Relaxed structures: TiNb2Mo4Al

In TiNb2Mo4Al, one Mo atom in 16 (14-fold site) was replaced by Cr or Re. All runs used one cell of 32 atoms, in which the atoms and the lattice relaxed.

TiNb2Mo4Al (R-3m), relaxed in PBEsol:
{"group": "R-3m", "cell": {"a": 4.473, "c": 21.787}, "sites": [["Al", "3a", 0, 0, 0], ["Mo", "6c", 0, 0, 0.1254], ["Mo", "6c", 0, 0, 0.378], ["Nb", "6c", 0, 0, 0.253], ["Ti", "3b", 0, 0, 0.5]]}

Cr substituting for Mo (14-fold site) in TiNb2Mo4Al (R-3m), 1 in 16, spin-polarized, relaxed in PBEsol:
{"group": "R3m", "cell": {"a": 8.935, "c": 21.71}, "sites": [["Al", "3a", 0, 0, 0.9977], ["Al", "9b", 0.0001, 0.5, 0.0003], ["Cr", "3a", 0, 0, 0.8739], ["Mo", "3a", 0, 0, 0.1248], ["Mo", "3a", 0, 0, 0.3779], ["Mo", "3a", 0, 0, 0.6222], ["Mo", "9b", 0.0003, 0.5001, 0.6216], ["Mo", "9b", 0.1668, 0.3336, 0.2081], ["Mo", "9b", 0.1668, 0.3337, 0.7113], ["Mo", "9b", 0.1671, 0.3341, 0.4593], ["Nb", "3a", 0, 0, 0.2526], ["Nb", "3a", 0, 0, 0.7481], ["Nb", "9b", 0.1667, 0.3334, 0.0805], ["Nb", "9b", 0.168, 0.336, 0.5861], ["Ti", "3a", 0, 0, 0.5005], ["Ti", "9b", 0.0028, 0.5014, 0.5003]]}

Cr substituting for Mo (14-fold site) in TiNb2Mo4Al (R-3m), 1 in 16, spin-polarized, relaxed in r2SCAN (doubtful):
{"group": "R3m", "cell": {"a": 9.017, "c": 21.889}, "sites": [["Al", "3a", 0, 0, 0.9985], ["Al", "9b", 0.0008, 0.5004, 0.0002], ["Cr", "3a", 0, 0, 0.8743], ["Mo", "3a", 0, 0, 0.1245], ["Mo", "3a", 0, 0, 0.3777], ["Mo", "3a", 0, 0, 0.6226], ["Mo", "9b", 0.0005, 0.5003, 0.8748], ["Mo", "9b", 0.001, 0.5005, 0.1253], ["Mo", "9b", 0.1668, 0.3336, 0.955], ["Mo", "9b", 0.1668, 0.3337, 0.7114], ["Nb", "3a", 0, 0, 0.2529], ["Nb", "3a", 0, 0, 0.7464], ["Nb", "9b", 0.0002, 0.5001, 0.7471], ["Nb", "9b", 0.0017, 0.5009, 0.2535], ["Ti", "3a", 0, 0, 0.5006], ["Ti", "9b", 0.0009, 0.5004, 0.5003]]}

Re substituting for Mo (14-fold site) in TiNb2Mo4Al (R-3m), 1 in 16, relaxed in PBEsol:
{"group": "R3m", "cell": {"a": 8.943, "c": 21.747}, "sites": [["Al", "3a", 0, 0, 0.9987], ["Al", "9b", 0.0001, 0.5, 0.0001], ["Mo", "3a", 0, 0, 0.1251], ["Mo", "3a", 0, 0, 0.3778], ["Mo", "3a", 0, 0, 0.6225], ["Mo", "9b", 0.0009, 0.5005, 0.1257], ["Mo", "9b", 0.1667, 0.3334, 0.7112], ["Mo", "9b", 0.1667, 0.3335, 0.2079], ["Mo", "9b", 0.1667, 0.3335, 0.9554], ["Nb", "3a", 0, 0, 0.2526], ["Nb", "3a", 0, 0, 0.7479], ["Nb", "9b", 0.1667, 0.3334, 0.0804], ["Nb", "9b", 0.1674, 0.3348, 0.5862], ["Re", "3a", 0, 0, 0.8741], ["Ti", "3a", 0, 0, 0.5006], ["Ti", "9b", 0.0021, 0.5011, 0.5001]]}

Re substituting for Mo (14-fold site) in TiNb2Mo4Al (R-3m), 1 in 16, relaxed in r2SCAN:
{"group": "R3m", "cell": {"a": 9.008, "c": 21.902}, "sites": [["Al", "3a", 0, 0, 0.9984], ["Al", "9b", 0.1667, 0.3334, 0.3334], ["Mo", "3a", 0, 0, 0.1246], ["Mo", "3a", 0, 0, 0.3779], ["Mo", "3a", 0, 0, 0.6225], ["Mo", "9b", 0.0012, 0.5006, 0.1254], ["Mo", "9b", 0.1667, 0.3334, 0.2082], ["Mo", "9b", 0.1668, 0.3336, 0.7113], ["Mo", "9b", 0.1668, 0.3336, 0.9554], ["Nb", "3a", 0, 0, 0.2527], ["Nb", "3a", 0, 0, 0.7479], ["Nb", "9b", 0.1668, 0.3335, 0.0802], ["Nb", "9b", 0.1675, 0.3351, 0.5863], ["Re", "3a", 0, 0, 0.8742], ["Ti", "3a", 0, 0, 0.5007], ["Ti", "9b", 0.0025, 0.5013, 0.5001]]}
